Magnetic moments of MgCoNbO4 (P4122)

The starting structure is that of LiZnNbO4 (P4122), with Zn replaced by Co, and Li replaced by Mg.

VASP relaxed the atoms and the lattice in PBE+U, with PBE PAW potentials (O, Mg, Co, Nb_pv), a 520 eV cutoff, Gaussian smearing of 0.05 eV, U = 3.32 eV on Co d and 4×4×3 k-points along the computed cell's own vectors. r2SCAN was run once at that geometry, with no U, from the same starting spins. The spins are collinear and spin–orbit coupling is left out, so no moment has an orbital part. An atom's moment is the part within a sphere round it, so the atoms' moments needn't add up to the cell's. In a test, such moments on V to Ni lay typically 0.2 to 0.4 μB from measured ordered moments. In a test, a search of spin orders like the one below ended with antiparallel spins for three in four known antiferromagnets, and with parallel ones for seven in eight ferromagnets.

Computing times, on virtual CPUs of a shared Intel Xeon server
Method | k-points | Work | Runs | Total CPU time
PBE+U (VASP) | 4×4×3 | 1 cell of 28 atoms, relaxed | 4 | 11 h
r2SCAN (VASP) | 4×4×3 | 1 cell of 28 atoms, fixed geometry | 1 | 9 h
A total includes any relaxation, mostly from another method's geometry, and further runs for band edges, spin states, other properties or references, whose cells and meshes can differ.

A machine-learned potential finds that the relaxed structure, once disturbed, distorts and gains about 15 meV per atom or more. The PBE+U formation energy is against the pure elements, each relaxed by the same method but with no U on Co. It includes the fitted corrections of Wang et al. (2021) that the Materials Project uses: −0.687 eV for each O and −1.638 eV for each Co. In a test on known compounds, such values lay typically 0.05 eV per atom from measured enthalpies, and over 0.18 in one case of ten. It doesn't show whether the crystal is stable against other compounds.

The crystal is tetragonal (P4122). Its 28-atom cell in fractional coordinates:
a, b, c = 6.13, 6.13, 8.669 Å; α, β, γ = 90°, 90°, 90°
O 0.2576 0.9685 0.0086
O 0.0315 0.2576 0.2586
O 0.9685 0.7424 0.7586
O 0.2576 0.0315 0.4914
O 0.7424 0.9685 0.9914
O 0.7424 0.0315 0.5086
O 0.9685 0.2576 0.7414
O 0.0315 0.7424 0.2414
O 0.2518 0.5033 0.0042
O 0.4967 0.2518 0.2542
O 0.5033 0.7482 0.7542
O 0.2518 0.4967 0.4958
O 0.7482 0.5033 0.9958
O 0.7482 0.4967 0.5042
O 0.5033 0.2518 0.7458
O 0.4967 0.7482 0.2458
Mg 0 0.2499 0.5
Mg 0.7501 0 0.75
Mg 0.2499 0 0.25
Mg 0 0.7501 0
Co 0.2341 0.2341 0.875
Co 0.7659 0.2341 0.125
Co 0.2341 0.7659 0.625
Co 0.7659 0.7659 0.375
Nb 0.5 0.2578 0.5
Nb 0.7422 0.5 0.75
Nb 0.2578 0.5 0.25
Nb 0.5 0.7422 0

Spin moments in μB, in the same order of atoms:
PBE+U: 0.02 0.02 0.02 0.02 0.02 0.02 0.02 0.02 0.01 0.01 0.01 0.01 0.01 0.01 0.01 0.01 0.00 0.00 0.00 0.00 2.62 2.62 2.62 2.62 −0.67 −0.67 −0.67 −0.67
r2SCAN: 0.04 0.04 0.04 0.04 0.04 0.04 0.04 0.04 0.03 0.03 0.03 0.03 0.03 0.03 0.03 0.03 0.00 0.00 0.00 0.00 2.56 2.56 2.56 2.56 −0.71 −0.71 −0.71 −0.71

Net spin moment of the 28-atom cell: PBE+U gives 8.00 μB, r2SCAN gives 8.00 μB
Formation energy: PBE+U gives −2.476 eV/atom
Volume: PBE+U gives 11.63 Å³ per atom

In PBE+U the state given has antiparallel spins that don't cancel, and a gap at the computed k-points. Its spins started with sizes of 4 μB on Co and 0.6 μB on Nb. The crystal was first relaxed from a start with parallel spins, and two other patterns of signs were then tried at that geometry. The first state is the one given. The nearest other had antiparallel spins that cancel, and lay 57 meV per atom of Co or Nb above it. An order that wasn't tried may lie lower. The relaxation kept the symmetry of the atoms and their starting spins. Any distortions of under 0.02 Å were then averaged out.